Relaxed structures: CeNF

Shear strain was applied to CeNF between [1-100] and [0001]. The strain is the decrease of the right angle between them, in hundredths of a radian. Only the atoms relaxed in the strained cells.

CeNF (R-3m), +1.8% shear strain between [1-100] and [0001], relaxed in HSE06:
{"group": "C2/m", "cell": {"a": 6.701, "b": 3.869, "c": 6.901, "beta": 107.85}, "sites": [["Ce", "4i", 0.2352, 0, 0.7125], ["F", "4i", 0.128, 0.5, 0.8894], ["N", "4i", 0.1261, 0, 0.3746]]}

CeNF (R-3m), +1.8% shear strain between [1-100] and [0001], relaxed in PBEsol:
{"group": "C2/m", "cell": {"a": 6.675, "b": 3.854, "c": 6.913, "beta": 107.74}, "sites": [["Ce", "4i", 0.2369, 0, 0.7171], ["F", "4i", 0.1279, 0.5, 0.8895], ["N", "4i", 0.1258, 0, 0.3743]]}

CeNF (R-3m), +1.8% shear strain between [1-100] and [0001], relaxed in r2SCAN:
{"group": "C2/m", "cell": {"a": 6.734, "b": 3.888, "c": 6.942, "beta": 107.83}, "sites": [["Ce", "4i", 0.2369, 0, 0.7169], ["F", "4i", 0.1286, 0.5, 0.8912], ["N", "4i", 0.1253, 0, 0.3729]]}

CeNF (R-3m), +3.6% shear strain between [1-100] and [0001], relaxed in HSE06:
{"group": "C2/m", "cell": {"a": 6.702, "b": 3.869, "c": 6.863, "beta": 106.92}, "sites": [["Ce", "4i", 0.2327, 0, 0.7125], ["F", "4i", 0.1264, 0.5, 0.8894], ["N", "4i", 0.1272, 0, 0.3746]]}

CeNF (R-3m), +3.6% shear strain between [1-100] and [0001], relaxed in PBEsol:
{"group": "C2/m", "cell": {"a": 6.676, "b": 3.854, "c": 6.876, "beta": 106.81}, "sites": [["Ce", "4i", 0.2347, 0, 0.7171], ["F", "4i", 0.1261, 0.5, 0.8895], ["N", "4i", 0.1268, 0, 0.3743]]}

CeNF (R-3m), +3.6% shear strain between [1-100] and [0001], relaxed in r2SCAN:
{"group": "C2/m", "cell": {"a": 6.735, "b": 3.888, "c": 6.904, "beta": 106.9}, "sites": [["Ce", "4i", 0.2347, 0, 0.7169], ["F", "4i", 0.127, 0.5, 0.8913], ["N", "4i", 0.1264, 0, 0.3729]]}

CeNF (R-3m), +5.4% shear strain between [1-100] and [0001], relaxed in HSE06:
{"group": "C2/m", "cell": {"a": 6.703, "b": 3.869, "c": 6.826, "beta": 105.99}, "sites": [["Ce", "4i", 0.2302, 0, 0.7124], ["F", "4i", 0.125, 0.5, 0.8895], ["N", "4i", 0.1284, 0, 0.3747]]}

CeNF (R-3m), +5.4% shear strain between [1-100] and [0001], relaxed in PBEsol:
{"group": "C2/m", "cell": {"a": 6.677, "b": 3.854, "c": 6.839, "beta": 105.87}, "sites": [["Ce", "4i", 0.2325, 0, 0.717], ["F", "4i", 0.1245, 0.5, 0.8895], ["N", "4i", 0.1278, 0, 0.3744]]}

CeNF (R-3m), +5.4% shear strain between [1-100] and [0001], relaxed in r2SCAN:
{"group": "C2/m", "cell": {"a": 6.736, "b": 3.888, "c": 6.867, "beta": 105.96}, "sites": [["Ce", "4i", 0.2325, 0, 0.7169], ["F", "4i", 0.1255, 0.5, 0.8913], ["N", "4i", 0.1274, 0, 0.3729]]}
